W2SiGe3 (Cm)

W2SiGe3 was built from Sn2SiGe3 (Cm; itself made from Sn by substitution) by replacing Sn by W.

GPAW relaxed the cell in PBEsol, with GPAW's PBE PAW data sets, plane waves to 550 eV, Gaussian smearing of 0.1 eV. A copy was also relaxed with the machine-learned potential PET-OMat-S.

Computing times, on virtual CPUs of a shared server
Method | k-points | One run
PBEsol (GPAW) | 10×10×8 | 4.8 min on 8 CPUs
PET-OMat-S | n/a | 1.7 s on 1 CPU
One run is the wall time to compute the 6-atom cell from scratch, at fixed geometry with those k-points, plus any analysis of its bands, orbitals and charges, which differs between methods.

An atom moved by 1.3 Å as the cell relaxed, so its bonds may not be those that it was built with. The cell's proportions changed by 71% as it relaxed. A machine-learned potential finds that this structure, once disturbed, distorts and gains at least 53 meV per atom. The density of states is a broadened average over interpolated bands, and can be 20% or more from the value at the Fermi level itself.

The crystal is monoclinic (Cm). Its primitive cell in JSON:
{"lattice_angstrom": [[7.2767, -1.3728, -0.6033], [7.2767, 1.3728, -0.6033], [-3.1231, 0.0, 5.694]], "species": ["Si", "Ge", "Ge", "Ge", "W", "W"], "fractional": [[0.4718, 0.4718, 0.1256], [0.1304, 0.1304, 0.9747], [0.2762, 0.2762, 0.7867], [0.8787, 0.8787, 0.4743], [0.0571, 0.0571, 0.5236], [0.6859, 0.6859, 0.365]]}

At 0 K, PET-OMat-S finds it unstable against strain. In PBEsol it is unstable against its elements.

Property | Method and value
Formation energy (eV/atom) | PBEsol gives 0.300, PET-OMat-S gives 0.326
Volume per atom (Å³) | PBEsol gives 18.10, PET-OMat-S gives 18.89
Density of states at E_F (states/eV per atom) | PBEsol gives 0.51

It has no band gap in PBEsol, and the states at the Fermi level are mainly W d.